Relaxed structures: Sc2Ge2Te5

One point defect at a time was put into Sc2Ge2Te5: Sc vacancy; Ge vacancy; Te vacancy (next to 3 Sc). The perfect cell has 36 atoms. Its lattice was held, and the atoms relaxed.

A neutral Sc vacancy in Sc2Ge2Te5 (P-3m1), 36-atom cell, spin-polarized, relaxed in rev-vdW-DF2 (VASP):
{"group": "P3m1", "cell": {"a": 8.339, "c": 17.062}, "sites": [["Ge", "1b", "1/3", "2/3", 0.092], ["Ge", "1c", "2/3", "1/3", 0.8746], ["Ge", "3d", 0.1668, 0.3335, 0.8995], ["Ge", "3d", 0.334, 0.167, 0.103], ["Sc", "1a", 0, 0, 0.3155], ["Sc", "3d", 0.0011, 0.5005, 0.3181], ["Sc", "3d", 0.5009, 0.0017, 0.6855], ["Te", "1a", 0, 0, 0.0022], ["Te", "1b", "1/3", "2/3", 0.4091], ["Te", "1b", "1/3", "2/3", 0.7965], ["Te", "1c", "2/3", "1/3", 0.2082], ["Te", "1c", "2/3", "1/3", 0.5951], ["Te", "3d", 0.1676, 0.3353, 0.2078], ["Te", "3d", 0.1733, 0.3467, 0.5957], ["Te", "3d", 0.3283, 0.1642, 0.7914], ["Te", "3d", 0.3325, 0.1663, 0.4062], ["Te", "3d", 0.5018, 0.0037, 0.0005]]}
